Relaxed structures: La3RhIn3Si2

In La3RhIn3Si2, one In atom in 9 was replaced by Al, Sn or Pb. All runs used one cell of 27 atoms, in which the atoms and the lattice relaxed.

La3RhIn3Si2 (P31m), relaxed in r2SCAN:
{"group": "P31m", "cell": {"a": 7.471, "c": 4.504}, "sites": [["In", "3c", 0, 0.2387, 0.5], ["La", "3c", 0, 0.5941, 0], ["Rh", "1a", 0, 0, 0], ["Si", "2b", "1/3", "2/3", 0.4999]]}

La3RhIn3Si2 (P31m), relaxed in PBEsol:
{"group": "P31m", "cell": {"a": 7.378, "c": 4.445}, "sites": [["In", "3c", 0, 0.2404, 0.5001], ["La", "3c", 0, 0.5934, 0], ["Rh", "1a", 0, 0, 0.0001], ["Si", "2b", "1/3", "2/3", 0.4999]]}

Al substituting for In in La3RhIn3Si2 (P31m), 1 in 9, relaxed in r2SCAN:
27
Lattice="-3.71 6.426 4.4943 -3.7446 -6.4462 4.4946 7.4549 0.0199 4.4946" pbc="T T T"
In -0.909 -1.515 2.242
In 1.767 0.029 2.242
Al -0.833 1.443 2.254
Rh -0.055 0.095 4.438
La -2.232 -3.829 4.5
La 1.499 -2.597 4.486
La -3.03 -0.015 4.496
La 4.432 0.019 4.5
La 1.528 2.616 4.496
La -2.189 3.791 4.486
Si -0.01 -4.285 6.734
Si -3.754 -2.245 6.748
Si 3.716 -2.134 6.734
In -0.89 -1.543 6.736
In 1.781 0 6.736
In -0.89 1.542 6.743
Si -3.73 2.149 6.744
Si 3.821 2.129 6.748
Si 0.004 4.305 6.744
Rh 3.66 -6.339 9.041
La 1.522 -2.637 9.006
La -3.028 -0.017 8.982
Rh 0 -0.001 8.991
La 1.529 2.614 8.982
In -0.88 -1.541 11.248
In 1.774 -0.008 11.248
In -0.892 1.545 11.228

Al substituting for In in La3RhIn3Si2 (P31m), 1 in 9, relaxed in PBEsol:
27
Lattice="-3.6641 6.3464 4.4378 -3.6963 -6.3653 4.4382 7.3606 0.0184 4.4382" pbc="T T T"
In -0.902 -1.506 2.214
In 1.755 0.028 2.214
Al -0.837 1.449 2.226
La -2.199 -3.778 4.441
La 1.482 -2.568 4.431
La -2.998 -0.017 4.442
La 4.372 0.016 4.441
Rh -0.054 0.093 4.388
La 1.514 2.588 4.442
La -2.161 3.742 4.433
Si -0.009 -4.234 6.649
Si 3.671 -2.109 6.649
In -0.888 -1.531 6.65
In 1.77 0.003 6.65
Si -3.706 -2.218 6.664
In -0.886 1.535 6.661
Si -3.684 2.12 6.66
Si 3.774 2.101 6.664
Si 0.006 4.25 6.66
Rh 3.616 -6.263 8.922
La 1.506 -2.608 8.889
La -2.995 -0.017 8.869
Rh 0.001 -0.003 8.876
La 1.513 2.585 8.869
In -0.874 -1.534 11.107
In 1.765 -0.01 11.107
In -0.886 1.535 11.083

Sn substituting for In in La3RhIn3Si2 (P31m), 1 in 9, relaxed in r2SCAN:
27
Lattice="-3.7361 6.4712 4.4984 -3.7393 -6.4726 4.4979 7.4751 0.002 4.4979" pbc="T T T"
Rh -0.009 0.016 0.012
Sn -0.881 1.526 2.249
In -0.889 -1.58 2.25
In 1.813 -0.02 2.25
La -2.225 -3.842 4.51
La 1.517 -2.628 4.5
La -3.043 -0.002 4.491
Rh -0.015 0.026 4.479
La 4.44 0.006 4.51
La 1.523 2.635 4.491
La -2.218 3.841 4.5
Si 0.002 -4.318 6.744
Si -3.744 -2.15 6.747
Si 3.738 -2.161 6.744
In -0.888 -1.531 6.742
In 1.77 0.003 6.742
Si 3.734 2.167 6.747
In -0.892 1.545 6.76
Si -3.736 2.151 6.751
Si 0.005 4.311 6.751
La 1.515 -2.624 8.992
La -3.036 -0.004 8.991
Rh 0.002 -0.004 9.002
La 1.522 2.627 8.991
In -0.893 -1.537 11.249
In 1.778 0.005 11.249
In -0.894 1.549 11.233

Sn substituting for In in La3RhIn3Si2 (P31m), 1 in 9, relaxed in PBEsol:
27
Lattice="-3.6882 6.3882 4.4373 -3.6938 -6.3912 4.4371 7.3819 0.0033 4.4371" pbc="T T T"
Rh -0.011 0.02 0.016
In -0.885 -1.568 2.22
In 1.801 -0.018 2.22
Sn -0.88 1.524 2.218
La -2.192 -3.789 4.446
La 1.502 -2.601 4.439
La -3.013 -0.004 4.43
Rh -0.017 0.03 4.417
La 4.377 0.004 4.446
La 1.51 2.608 4.43
La -2.186 3.785 4.441
In -0.883 -1.525 6.649
In 1.763 0.002 6.649
Si 0.002 -4.262 6.652
Si -3.697 -2.125 6.656
Si 3.691 -2.133 6.652
In -0.887 1.536 6.668
Si -3.688 2.121 6.66
Si 3.689 2.139 6.656
Si 0.008 4.255 6.66
La 1.499 -2.597 8.869
La -3.004 -0.006 8.872
Rh 0.003 -0.005 8.878
La 1.507 2.598 8.872
In -0.887 -1.529 11.099
In 1.767 0.004 11.099
In -0.889 1.54 11.082

Pb substituting for In in La3RhIn3Si2 (P31m), 1 in 9, relaxed in r2SCAN:
27
Lattice="-3.7532 6.5007 4.5065 -3.7376 -6.4907 4.5052 7.4899 -0.0086 4.5052" pbc="T T T"
Pb -0.892 1.545 2.245
In -0.879 -1.607 2.258
In 1.831 -0.042 2.258
La -2.225 -3.853 4.519
La 1.524 -2.64 4.522
Rh 0.029 -0.05 4.519
La -3.04 0.019 4.494
La 4.449 0 4.519
La 1.504 2.642 4.494
La -2.237 3.875 4.497
Rh -3.718 6.44 4.487
Si 0.004 -4.338 6.766
Si 3.755 -2.173 6.766
Si -3.729 -2.077 6.752
In -0.898 -1.529 6.762
In 1.773 0.013 6.762
In -0.895 1.551 6.771
Si -3.745 2.168 6.759
Si 3.663 2.191 6.752
Si -0.006 4.327 6.759
La 1.512 -2.619 9.001
La -3.042 0.017 9.01
Rh 0.002 -0.004 9.016
La 1.506 2.643 9.01
In -0.909 -1.543 11.255
In 1.79 0.016 11.255
In -0.891 1.544 11.26

Pb substituting for In in La3RhIn3Si2 (P31m), 1 in 9, relaxed in PBEsol:
27
Lattice="-3.7032 6.4142 4.4441 -3.6921 -6.4073 4.4435 7.3949 -0.0062 4.4435" pbc="T T T"
In -0.875 -1.592 2.226
In 1.816 -0.038 2.226
Pb -0.89 1.542 2.215
La -3.011 0.014 4.432
La 1.493 2.614 4.432
La -2.203 3.816 4.439
Rh -3.679 6.372 4.432
La -2.191 -3.798 4.454
La 1.509 -2.614 4.457
Rh 0.019 -0.034 4.452
La 4.385 -0.001 4.454
Si 0.005 -4.279 6.672
Si -3.686 -2.062 6.66
Si 3.704 -2.144 6.672
In -0.89 -1.526 6.667
In 1.766 0.008 6.667
In -0.888 1.539 6.677
Si -3.693 2.134 6.666
Si 3.629 2.161 6.66
Si -0.001 4.266 6.666
La 1.496 -2.591 8.877
La -3.008 0.012 8.889
Rh 0.003 -0.004 8.891
La 1.494 2.611 8.889
In -0.901 -1.533 11.103
In 1.778 0.014 11.103
In -0.887 1.537 11.105
